Relaxed structures: BaNiGe2

In BaNiGe2, a fraction x of the Ge atoms was replaced by Si. Every composition used one cell of 16 atoms with 8 of these sites, and the atoms and the lattice relaxed.

BaNiGe2 (P21/m), relaxed in PBEsol:
{"group": "P2_1/m", "cell": {"a": 4.557, "b": 4.242, "c": 8.977, "beta": 104.7}, "sites": [["Ba", "2e", 0.1083, 0.25, 0.2167], ["Ge", "2e", 0.2519, 0.75, 0.5031], ["Ge", "2e", 0.4559, 0.25, 0.913], ["Ni", "2e", 0.3167, 0.25, 0.6337]]}

BaNiGe2 (P21/m), relaxed in r2SCAN:
{"group": "P2_1/m", "cell": {"a": 4.659, "b": 4.257, "c": 9.08, "beta": 104.85}, "sites": [["Ba", "2e", 0.1077, 0.25, 0.2157], ["Ge", "2e", 0.253, 0.75, 0.5049], ["Ge", "2e", 0.4562, 0.25, 0.9139], ["Ni", "2e", 0.316, 0.25, 0.6323]]}

BaNiGe2 (P21/m), relaxed in HSEsol:
{"group": "P2_1/m", "cell": {"a": 4.516, "b": 4.223, "c": 9.019, "beta": 104.49}, "sites": [["Ba", "2e", 0.1089, 0.25, 0.218], ["Ge", "2e", 0.2515, 0.75, 0.5025], ["Ge", "2e", 0.4567, 0.25, 0.9151], ["Ni", "2e", 0.3149, 0.25, 0.6299]]}

BaNiGe2 (P21/m), relaxed in HSE06:
{"group": "P2_1/m", "cell": {"a": 4.575, "b": 4.262, "c": 9.141, "beta": 104.48}, "sites": [["Ba", "2e", 0.1088, 0.25, 0.2178], ["Ge", "2e", 0.2518, 0.75, 0.5028], ["Ge", "2e", 0.4568, 0.25, 0.9157], ["Ni", "2e", 0.3144, 0.25, 0.6289]]}

Ba4Ni4SiGe7 (Cm), relaxed in r2SCAN:
{"group": "Cm", "cell": {"a": 9.351, "b": 8.467, "c": 9.047, "beta": 105.01}, "sites": [["Ba", "2a", 0.1747, 0, 0.2121], ["Ba", "2a", 0.1829, 0.5, 0.2172], ["Ba", "4b", 0.0711, 0.2501, 0.7849], ["Ge", "2a", 0.0041, 0, 0.4962], ["Ge", "2a", 0.3526, 0.5, 0.9114], ["Ge", "2a", 0.494, 0, 0.4949], ["Ge", "4b", 0.2511, 0.2462, 0.5059], ["Ge", "4b", 0.3956, 0.2431, 0.083], ["Ni", "2a", 0.2824, 0.5, 0.6293], ["Ni", "2a", 0.2857, 0, 0.6433], ["Ni", "4b", 0.4667, 0.2491, 0.3668], ["Si", "2a", 0.3546, 0, 0.9146]]}

Ba4Ni4SiGe7 (Cm), relaxed in HSE06:
{"group": "Cm", "cell": {"a": 9.182, "b": 8.479, "c": 9.094, "beta": 104.66}, "sites": [["Ba", "2a", 0.1749, 0, 0.2124], ["Ba", "2a", 0.1836, 0.5, 0.2199], ["Ba", "4b", 0.0706, 0.2497, 0.7832], ["Ge", "2a", 0.0071, 0, 0.4983], ["Ge", "2a", 0.3517, 0.5, 0.9128], ["Ge", "2a", 0.4919, 0, 0.497], ["Ge", "4b", 0.2507, 0.2446, 0.5041], ["Ge", "4b", 0.3952, 0.2433, 0.0813], ["Ni", "2a", 0.2808, 0.5, 0.624], ["Ni", "2a", 0.2857, 0, 0.6424], ["Ni", "4b", 0.4676, 0.2492, 0.3701], ["Si", "2a", 0.3559, 0, 0.9159]]}

BaNiSiGe (Pm), relaxed in PBEsol:
{"group": "Pm", "cell": {"a": 4.52, "b": 4.159, "c": 8.928, "beta": 104.65}, "sites": [["Ba", "1a", 0.1077, 0, 0.2159], ["Ba", "1b", 0.8917, 0.5, 0.7829], ["Ge", "1b", 0.2522, 0.5, 0.5035], ["Ge", "1b", 0.5409, 0.5, 0.081], ["Ni", "1a", 0.3193, 0, 0.638], ["Ni", "1b", 0.6851, 0.5, 0.3696], ["Si", "1a", 0.4555, 0, 0.9118], ["Si", "1a", 0.7476, 0, 0.4973]]}

BaNiSiGe (Pm), relaxed in HSEsol:
{"group": "Pm", "cell": {"a": 4.477, "b": 4.144, "c": 8.99, "beta": 104.42}, "sites": [["Ba", "1a", 0.1087, 0, 0.2175], ["Ba", "1b", 0.8906, 0.5, 0.7809], ["Ge", "1b", 0.2521, 0.5, 0.5035], ["Ge", "1b", 0.5397, 0.5, 0.0779], ["Ni", "1a", 0.3173, 0, 0.6347], ["Ni", "1b", 0.6874, 0.5, 0.3743], ["Si", "1a", 0.4559, 0, 0.9133], ["Si", "1a", 0.7483, 0, 0.4978]]}

BaNiSiGe (Pm), relaxed in HSE06:
{"group": "Pm", "cell": {"a": 4.529, "b": 4.173, "c": 9.126, "beta": 104.36}, "sites": [["Ba", "1a", 0.1086, 0, 0.2174], ["Ba", "1b", 0.8905, 0.5, 0.7808], ["Ge", "1b", 0.2522, 0.5, 0.5038], ["Ge", "1b", 0.5388, 0.5, 0.0759], ["Ni", "1a", 0.3173, 0, 0.6343], ["Ni", "1b", 0.6883, 0.5, 0.3765], ["Si", "1a", 0.456, 0, 0.9137], ["Si", "1a", 0.7483, 0, 0.4976]]}

Ba2Ni2Si3Ge (Pm), relaxed in PBEsol:
{"group": "Pm", "cell": {"a": 4.441, "b": 4.128, "c": 8.959, "beta": 104.34}, "sites": [["Ba", "1a", 0.1088, 0, 0.2181], ["Ba", "1b", 0.891, 0.5, 0.7815], ["Ge", "1b", 0.5404, 0.5, 0.0801], ["Ni", "1a", 0.316, 0, 0.6326], ["Ni", "1b", 0.6871, 0.5, 0.3733], ["Si", "1a", 0.4556, 0, 0.9118], ["Si", "1a", 0.7481, 0, 0.499], ["Si", "1b", 0.253, 0.5, 0.5036]]}

Ba2Ni2Si3Ge (Pm), relaxed in r2SCAN:
{"group": "Pm", "cell": {"a": 4.521, "b": 4.134, "c": 9.143, "beta": 104.32}, "sites": [["Ba", "1a", 0.8908, 0, 0.7817], ["Ba", "1b", 0.1087, 0.5, 0.2174], ["Ge", "1a", 0.5375, 0, 0.0762], ["Ni", "1a", 0.6888, 0, 0.3778], ["Ni", "1b", 0.3153, 0.5, 0.6306], ["Si", "1a", 0.2523, 0, 0.5051], ["Si", "1b", 0.4572, 0.5, 0.9133], ["Si", "1b", 0.7493, 0.5, 0.498]]}

Ba2Ni2Si3Ge (Pm), relaxed in HSE06:
{"group": "Pm", "cell": {"a": 4.431, "b": 4.117, "c": 9.32, "beta": 103.74}, "sites": [["Ba", "1a", 0.8889, 0, 0.7776], ["Ba", "1b", 0.1106, 0.5, 0.2214], ["Ge", "1a", 0.5348, 0, 0.0712], ["Ni", "1a", 0.6919, 0, 0.3838], ["Ni", "1b", 0.3132, 0.5, 0.6264], ["Si", "1a", 0.2518, 0, 0.5039], ["Si", "1b", 0.4587, 0.5, 0.9159], ["Si", "1b", 0.75, 0.5, 0.4997]]}

BaNiSi2 (P21/m), relaxed in PBEsol:
{"group": "P2_1/m", "cell": {"a": 4.47, "b": 4.083, "c": 8.883, "beta": 104.55}, "sites": [["Ba", "2e", 0.1079, 0.25, 0.2165], ["Ni", "2e", 0.3169, 0.25, 0.6341], ["Si", "2e", 0.253, 0.75, 0.5029], ["Si", "2e", 0.4588, 0.25, 0.9181]]}

BaNiSi2 (P21/m), relaxed in HSEsol:
{"group": "P2_1/m", "cell": {"a": 4.431, "b": 4.064, "c": 8.975, "beta": 104.29}, "sites": [["Ba", "2e", 0.1094, 0.75, 0.2188], ["Ni", "2e", 0.3148, 0.75, 0.6302], ["Si", "2e", 0.2517, 0.25, 0.503], ["Si", "2e", 0.4608, 0.75, 0.9208]]}
